Relaxed structures: UGeTe

In UGeTe, every Te atom was replaced by S or Se. Each began in the structure of UGeTe, and the atoms and the lattice relaxed within its symmetry.

UGeTe (I4/mmm), spin-polarized, relaxed in PBEsol (VASP):
{"group": "I4/mmm", "cell": {"a": 4.066, "c": 16.845}, "sites": [["Ge", "4c", 0, 0.5, 0], ["Te", "4e", 0, 0, 0.3168], ["U", "4e", 0, 0, 0.1234]]}

UGeTe (I4/mmm), spin-polarized, relaxed in LDA (our DFT code):
{"group": "I4/mmm", "cell": {"a": 4.052, "c": 16.61}, "sites": [["Ge", "4c", 0, 0.5, 0], ["Te", "4e", 0, 0, 0.3178], ["U", "4e", 0, 0, 0.1238]]}

UGeTe (I4/mmm), spin-polarized, relaxed in HSE06 (our DFT code):
{"group": "I4/mmm", "cell": {"a": 4.085, "c": 17.984}, "sites": [["Ge", "4c", 0, 0.5, 0], ["Te", "4e", 0, 0, 0.3105], ["U", "4e", 0, 0, 0.1226]]}

UGeS (I4/mmm), spin-polarized, relaxed in LDA (our DFT code):
{"group": "I4/mmm", "cell": {"a": 3.752, "c": 15.527}, "sites": [["Ge", "4c", 0, 0.5, 0], ["S", "4e", 0, 0, 0.3209], ["U", "4e", 0, 0, 0.1474]]}

UGeS (I4/mmm), spin-polarized, relaxed in r2SCAN (our DFT code) (doubtful):
{"group": "I4/mmm", "cell": {"a": 3.858, "c": 16.905}, "sites": [["Ge", "4c", 0, 0.5, 0], ["S", "4e", 0, 0, 0.3133], ["U", "4e", 0, 0, 0.142]]}

UGeS (I4/mmm), spin-polarized, relaxed in HSE06 (our DFT code):
{"group": "I4/mmm", "cell": {"a": 3.843, "c": 16.659}, "sites": [["Ge", "4c", 0, 0.5, 0], ["S", "4e", 0, 0, 0.313], ["U", "4e", 0, 0, 0.1396]]}

UGeSe (I4/mmm), spin-polarized, relaxed in PBEsol (VASP):
{"group": "I4/mmm", "cell": {"a": 3.902, "c": 16.06}, "sites": [["Ge", "4c", 0, 0.5, 0], ["Se", "4e", 0, 0, 0.319], ["U", "4e", 0, 0, 0.1378]]}

UGeSe (I4/mmm), spin-polarized, relaxed in LDA (our DFT code):
{"group": "I4/mmm", "cell": {"a": 3.883, "c": 15.843}, "sites": [["Ge", "4c", 0, 0.5, 0], ["Se", "4e", 0, 0, 0.3197], ["U", "4e", 0, 0, 0.1379]]}

UGeSe (I4/mmm), spin-polarized, relaxed in r2SCAN (our DFT code) (doubtful):
{"group": "I4/mmm", "cell": {"a": 3.953, "c": 17.377}, "sites": [["Ge", "4c", 0, 0.5, 0], ["Se", "4e", 0, 0, 0.3125], ["U", "4e", 0, 0, 0.1337]]}

UGeSe (I4/mmm), spin-polarized, relaxed in HSE06 (our DFT code):
{"group": "I4/mmm", "cell": {"a": 3.936, "c": 17.181}, "sites": [["Ge", "4c", 0, 0.5, 0], ["Se", "4e", 0, 0, 0.3119], ["U", "4e", 0, 0, 0.1324]]}
